Relaxed structures: InGa5N6

In InGa5N6, every Ga atom was replaced by Al or Sc. Each began in the structure of InGa5N6, and the atoms and the lattice relaxed within its symmetry.

InGa5N6 (Cm), relaxed in WC (SIESTA):
{"group": "Cm", "cell": {"a": 12.021, "b": 3.253, "c": 7.764, "beta": 105.25}, "sites": [["Ga", "2a", 0.0532, 0.5, 0.1146], ["Ga", "2a", 0.11, 0.5, 0.7173], ["Ga", "2a", 0.2217, 0, 0.4489], ["Ga", "2a", 0.3924, 0.5, 0.7707], ["Ga", "2a", 0.4473, 0.5, 0.3937], ["In", "2a", 0.2767, 0, 0.0543], ["N", "2a", 0.0962, 0, 0.5716], ["N", "2a", 0.1439, 0, 0.1912], ["N", "2a", 0.2631, 0.5, 0.8767], ["N", "2a", 0.3192, 0.5, 0.5108], ["N", "2a", 0.4381, 0, 0.2511], ["N", "2a", 0.4881, 0, 0.8492]]}

InAl5N6 (Cm), relaxed in WC (SIESTA):
{"group": "Cm", "cell": {"a": 11.691, "b": 3.183, "c": 7.562, "beta": 104.84}, "sites": [["Al", "2a", 0.0529, 0.5, 0.1152], ["Al", "2a", 0.1102, 0.5, 0.7157], ["Al", "2a", 0.2219, 0, 0.45], ["Al", "2a", 0.3948, 0.5, 0.769], ["Al", "2a", 0.4479, 0.5, 0.3935], ["In", "2a", 0.2763, 0, 0.054], ["N", "2a", 0.0949, 0, 0.5728], ["N", "2a", 0.14, 0, 0.1952], ["N", "2a", 0.2631, 0.5, 0.8686], ["N", "2a", 0.319, 0.5, 0.5104], ["N", "2a", 0.4399, 0, 0.2553], ["N", "2a", 0.489, 0, 0.8503]]}

InSc5N6 (Cm), relaxed in PBEsol (Quantum ESPRESSO):
{"group": "Cm", "cell": {"a": 11.062, "b": 3.698, "c": 7.835, "beta": 90.34}, "sites": [["In", "2a", 0.2996, 0, 0.9636], ["N", "2a", 0.0765, 0, 0.4104], ["N", "2a", 0.1246, 0, 0.7931], ["N", "2a", 0.2413, 0.5, 0.0818], ["N", "2a", 0.2984, 0.5, 0.4653], ["N", "2a", 0.4112, 0, 0.7367], ["N", "2a", 0.4724, 0, 0.1382], ["Sc", "2a", 0.0764, 0.5, 0.9099], ["Sc", "2a", 0.1315, 0.5, 0.3017], ["Sc", "2a", 0.2427, 0, 0.5773], ["Sc", "2a", 0.4099, 0.5, 0.2425], ["Sc", "2a", 0.4654, 0.5, 0.6295]]}

InSc5N6 (Cm), relaxed in WC (SIESTA):
{"group": "Cm", "cell": {"a": 11.108, "b": 3.71, "c": 7.862, "beta": 90.22}, "sites": [["In", "2a", 0.2998, 0, 0.9633], ["N", "2a", 0.0765, 0, 0.4105], ["N", "2a", 0.124, 0, 0.7924], ["N", "2a", 0.2407, 0.5, 0.0832], ["N", "2a", 0.2983, 0.5, 0.4654], ["N", "2a", 0.4119, 0, 0.7351], ["N", "2a", 0.473, 0, 0.1389], ["Sc", "2a", 0.0764, 0.5, 0.9099], ["Sc", "2a", 0.1313, 0.5, 0.3022], ["Sc", "2a", 0.2427, 0, 0.5769], ["Sc", "2a", 0.41, 0.5, 0.2429], ["Sc", "2a", 0.4655, 0.5, 0.6292]]}

InSc5N6 (Cm), held on the lattice of InGa5N6, relaxed in r2SCAN (VASP):
{"group": "Cm", "cell": {"a": 11.979, "b": 3.242, "c": 7.738, "beta": 105.24}, "sites": [["In", "2a", 0.1896, 0, 0.0424], ["N", "2a", 0.0678, 0, 0.2135], ["N", "2a", 0.0772, 0.5, 0.8873], ["N", "2a", 0.1015, 0, 0.5897], ["N", "2a", 0.3199, 0.5, 0.5418], ["N", "2a", 0.348, 0, 0.2483], ["N", "2a", 0.3527, 0.5, 0.9146], ["Sc", "2a", 0.1978, 0.5, 0.7158], ["Sc", "2a", 0.2246, 0, 0.4136], ["Sc", "2a", 0.4462, 0.5, 0.3724], ["Sc", "2a", 0.454, 0, 0.0621], ["Sc", "2a", 0.4706, 0.5, 0.7487]]}

InSc5N6 (Cm), held on the lattice of InGa5N6, relaxed in PBEsol (Quantum ESPRESSO):
{"group": "Cm", "cell": {"a": 11.955, "b": 3.233, "c": 7.719, "beta": 105.26}, "sites": [["In", "2a", 0.188, 0, 0.0435], ["N", "2a", 0.0672, 0, 0.215], ["N", "2a", 0.0768, 0.5, 0.8869], ["N", "2a", 0.1023, 0, 0.5903], ["N", "2a", 0.3201, 0.5, 0.5415], ["N", "2a", 0.3477, 0, 0.248], ["N", "2a", 0.3544, 0.5, 0.9131], ["Sc", "2a", 0.1985, 0.5, 0.717], ["Sc", "2a", 0.2249, 0, 0.4139], ["Sc", "2a", 0.4462, 0.5, 0.3721], ["Sc", "2a", 0.4526, 0, 0.0607], ["Sc", "2a", 0.4714, 0.5, 0.7479]]}

InSc5N6 (Cm), held on the lattice of InGa5N6, relaxed in WC (SIESTA):
{"group": "Cm", "cell": {"a": 12.022, "b": 3.253, "c": 7.764, "beta": 105.25}, "sites": [["In", "2a", 0.1905, 0, 0.0416], ["N", "2a", 0.0675, 0, 0.2146], ["N", "2a", 0.0742, 0.5, 0.8844], ["N", "2a", 0.102, 0, 0.5901], ["N", "2a", 0.3193, 0.5, 0.5417], ["N", "2a", 0.3502, 0, 0.251], ["N", "2a", 0.3524, 0.5, 0.9146], ["Sc", "2a", 0.1972, 0.5, 0.7156], ["Sc", "2a", 0.2254, 0, 0.4134], ["Sc", "2a", 0.4474, 0.5, 0.3731], ["Sc", "2a", 0.4539, 0, 0.0621], ["Sc", "2a", 0.4699, 0.5, 0.7479]]}
